Crystal record: Gd2NiAsP (P63/mmc)

The starting structure is that of Tb2NiAs2 (P63/mmc), with Tb replaced by Gd, and the As on one of its sites replaced by P.

VASP relaxed the atoms and the lattice in PBE+U, with PBE PAW potentials (P, Ni_pv, As, Gd), a 520 eV cutoff, Gaussian smearing of 0.1 eV, U = 6 eV on Gd f and 8×8×2 k-points along the computed cell's own vectors. The spins are collinear and spin–orbit coupling is left out, so no moment has an orbital part. An atom's moment is the part within a sphere round it, so the atoms' moments needn't add up to the cell's. In a test, a search of spin orders like the one below ended with antiparallel spins for three in four known antiferromagnets, and with parallel ones for seven in eight ferromagnets.

Computing times, on virtual CPUs of a shared Intel Xeon server
Method | k-points | Work | Runs | Total CPU time
PBE+U (VASP) | 8×8×2 | 1 cell of 10 atoms, relaxed | 6 | 41 h
A total includes any relaxation, mostly from another method's geometry, and further runs for band edges, spin states, other properties or references, whose cells and meshes can differ.

The PBE+U formation energy is against the pure elements, each relaxed by the same method, and has no fitted corrections. In a test on known compounds, such values lay typically 0.05 eV per atom from measured enthalpies, and over 0.18 in one case of ten. It doesn't show whether the crystal is stable against other compounds.

The crystal is hexagonal (P63/mmc). Its 10-atom cell in fractional coordinates:
a, b, c = 4.081, 4.081, 14.413 Å; α, β, γ = 90°, 90°, 120°
P 0 0 0
P 0 0 0.5
Ni 0 0 0.75
Ni 0 0 0.25
As 0.6667 0.3333 0.25
As 0.3333 0.6667 0.75
Gd 0.6667 0.3333 0.8873
Gd 0.3333 0.6667 0.1127
Gd 0.3333 0.6667 0.3873
Gd 0.6667 0.3333 0.6127

Spin moments in μB, in the same order of atoms:
PBE+U: −0.07 −0.07 −0.06 −0.06 −0.04 −0.04 6.90 6.90 6.90 6.90

Net spin moment of the 10-atom cell: PBE+U gives 28.45 μB
Formation energy: PBE+U gives −1.245 eV/atom
Volume: PBE+U gives 20.79 Å³ per atom

In PBE+U the state given has parallel spins, and no gap or one of under 0.1 eV. Its spins started with sizes of 1.5 μB on Ni and 7 μB on Gd. The crystal was first relaxed from a start with the spin of Gd opposed to those of the 3d metals, and two other patterns of signs were then tried at that geometry. The first state is the one given. The nearest other had antiparallel spins that cancel, and lay 4 meV per atom of Gd above it. So small a difference leaves the true order open. The relaxation kept the symmetry of the atoms and their starting spins. Any distortions of under 0.02 Å were then averaged out.